Magnetic moments of SmV2Ga2Al8 (Cmcm)

The starting structure is that of TbFe2Al10 (Cmcm), with Tb replaced by Sm, Fe replaced by V, and the Al on one of its sites replaced by Ga.

VASP relaxed the atoms and the lattice in PBE, with PBE PAW potentials (Al, V_pv, Ga_d, Sm_3), a 520 eV cutoff, Gaussian smearing of 0.1 eV and 4×4×3 k-points along the computed cell's own vectors. The spins are collinear and spin–orbit coupling is left out, so no moment has an orbital part. An atom's moment is the part within a sphere round it, so the atoms' moments needn't add up to the cell's. In a test, such moments on V to Ni lay typically 0.2 to 0.4 μB from measured ordered moments. In a test, a search of spin orders like the one below ended with antiparallel spins for three in four known antiferromagnets, and with parallel ones for seven in eight ferromagnets.

Computing times, on virtual CPUs of a shared server
Method | k-points | Work | Runs | Total CPU time
PBE (VASP) | 4×4×3 | 1 cell of 26 atoms, relaxed | 5 | 2.6 h
A total includes any relaxation, mostly from another method's geometry, and further runs for band edges, spin states, other properties or references, whose cells and meshes can differ.

The 4f electrons of Sm are frozen in the core, as in Sm³⁺, so no computed moment includes theirs. By Hund's rules the free ion has 0.71 μB, from spin and orbit together, and a crystal's field can lower that. The PBE formation energy is against the pure elements, each relaxed by the same method, and has no fitted corrections. In a test on known compounds, such values lay typically 0.05 eV per atom from measured enthalpies, and over 0.18 in one case of ten. It doesn't show whether the crystal is stable against other compounds.

The crystal is orthorhombic (Cmcm). Its 26-atom cell in JSON:
{"lattice_angstrom": [[4.5413, -5.3022, 0.0], [4.5413, 5.3022, 0.0], [0.0, 0.0, 9.3405]], "species": ["Al", "Al", "Al", "Al", "Al", "Al", "Al", "Al", "Al", "Al", "Al", "Al", "Al", "Al", "Al", "Al", "V", "V", "V", "V", "Ga", "Ga", "Ga", "Ga", "Sm", "Sm"], "fractional": [[0.9021, 0.6332, 0.75], [0.6332, 0.9021, 0.25], [0.0979, 0.3668, 0.25], [0.3668, 0.0979, 0.75], [0.3511, 0.6489, 0.4036], [0.6489, 0.3511, 0.5964], [0.3511, 0.6489, 0.0964], [0.6489, 0.3511, 0.9036], [0.1258, 0.8742, 0.9691], [0.8742, 0.1258, 0.0309], [0.1258, 0.8742, 0.5309], [0.8742, 0.1258, 0.4691], [0.267, 0.267, 0.0], [0.267, 0.267, 0.5], [0.733, 0.733, 0.0], [0.733, 0.733, 0.5], [0.0, 0.5, 0.0], [0.5, 0.0, 0.0], [0.0, 0.5, 0.5], [0.5, 0.0, 0.5], [0.0255, 0.2834, 0.75], [0.2834, 0.0255, 0.25], [0.9745, 0.7166, 0.25], [0.7166, 0.9745, 0.75], [0.3694, 0.6306, 0.75], [0.6306, 0.3694, 0.25]]}

Spin moments in μB, without the 4f electrons of Sm, in the same order of atoms:
PBE: 0.00 0.00 0.00 0.00 0.00 0.00 0.00 0.00 0.00 0.00 0.00 0.00 −0.01 −0.01 −0.01 −0.01 1.04 1.04 1.04 1.04 0.00 0.00 0.00 0.00 0.02 0.02

Property | Method and value
Net spin moment of the 26-atom cell, without the 4f electrons of Sm | PBE gives 5.10 μB
Formation energy | PBE gives −0.201 eV/atom
Volume | PBE gives 17.30 Å³ per atom

In PBE the state given has parallel spins, and no gap or one of under 0.1 eV. Its spins started with sizes of 2.5 μB on V. The crystal was first relaxed from a start with parallel spins, and two other patterns of signs were then tried at that geometry. The first state is the one given. The nearest other had antiparallel spins that cancel, and lay 33 meV per atom of V above it. An order that wasn't tried may lie lower. The relaxation kept the symmetry of the atoms and their starting spins. Any distortions of under 0.02 Å were then averaged out.